Relaxed structures: VNbSe4

Films of VNbSe4 with (100) faces were cut to different thicknesses. Each has the bulk's composition, and bare surfaces. Indices refer to the conventional cell of the ordered crystal (Cmmm). On the tetragonal axes of the simpler crystal in which V and Nb aren't told apart, (100) is of the type {110}. The in-plane lattice was held at the bulk's, and all atoms relaxed.

The (100) surface of VNbSe4 (Cmmm), 4.3 Å film, spin-polarized, relaxed in PBEsol (Quantum ESPRESSO):
6
Lattice="3.3523 0 0 0 8.7277 0 0 0 16.4774" pbc="T T F"
Se 1.676 4.364 6.503
Nb 1.676 0 8.239
Se 0 1.849 8.239
V 0 4.364 8.239
Se 0 6.878 8.239
Se 1.676 4.364 9.975

The (100) surface of VNbSe4 (Cmmm), 8.7 Å film, spin-polarized, relaxed in PBEsol (Quantum ESPRESSO):
12
Lattice="3.3523 0 0 0 8.7277 0 0 0 20.8113" pbc="T T F"
Se 1.676 4.364 6.22
V 0 4.364 7.863
Se 0 1.779 7.989
Se 0 6.949 7.989
Nb 1.676 0 8.645
Se 1.676 4.364 9.762
Se 1.676 0 11.049
Nb 1.676 4.364 12.167
Se 0 2.585 12.822
Se 0 6.143 12.822
V 0 0 12.948
Se 1.676 0 14.592

The (100) surface of VNbSe4 (Cmmm), 13.0 Å film, spin-polarized, relaxed in PBEsol (Quantum ESPRESSO):
18
Lattice="3.3523 0 0 0 8.7277 0 0 0 25.1451" pbc="T T F"
Se 1.676 4.364 6.459
Se 0 1.845 8.058
Se 0 6.883 8.058
V 0 4.364 8.15
Nb 1.676 0 8.398
Se 1.676 4.364 9.944
Se 1.676 0 10.819
V 0 0 12.573
Se 0 2.477 12.573
Nb 1.676 4.364 12.573
Se 0 6.251 12.573
Se 1.676 0 14.327
Se 1.676 4.364 15.201
Nb 1.676 0 16.747
V 0 4.364 16.995
Se 0 1.845 17.087
Se 0 6.883 17.087
Se 1.676 4.364 18.686

The (100) surface of VNbSe4 (Cmmm), 17.3 Å film, spin-polarized, relaxed in PBEsol (Quantum ESPRESSO):
24
Lattice="3.3523 0 0 0 8.7277 0 0 0 29.479" pbc="T T F"
Se 1.676 4.364 6.351
Se 0 1.82 8.015
V 0 4.364 8.034
Se 0 6.908 8.015
Nb 1.676 0 8.507
Se 1.676 4.364 9.822
Se 1.676 0 10.911
Nb 1.676 4.364 12.398
Se 0 2.48 12.525
Se 0 6.248 12.525
V 0 0 12.738
Se 1.676 0 14.435
Se 1.676 4.364 15.044
V 0 4.364 16.741
Se 0 1.884 16.954
Se 0 6.844 16.954
Nb 1.676 0 17.081
Se 1.676 4.364 18.568
Se 1.676 0 19.657
Nb 1.676 4.364 20.972
V 0 0 21.445
Se 0 2.544 21.463
Se 0 6.184 21.463
Se 1.676 0 23.128
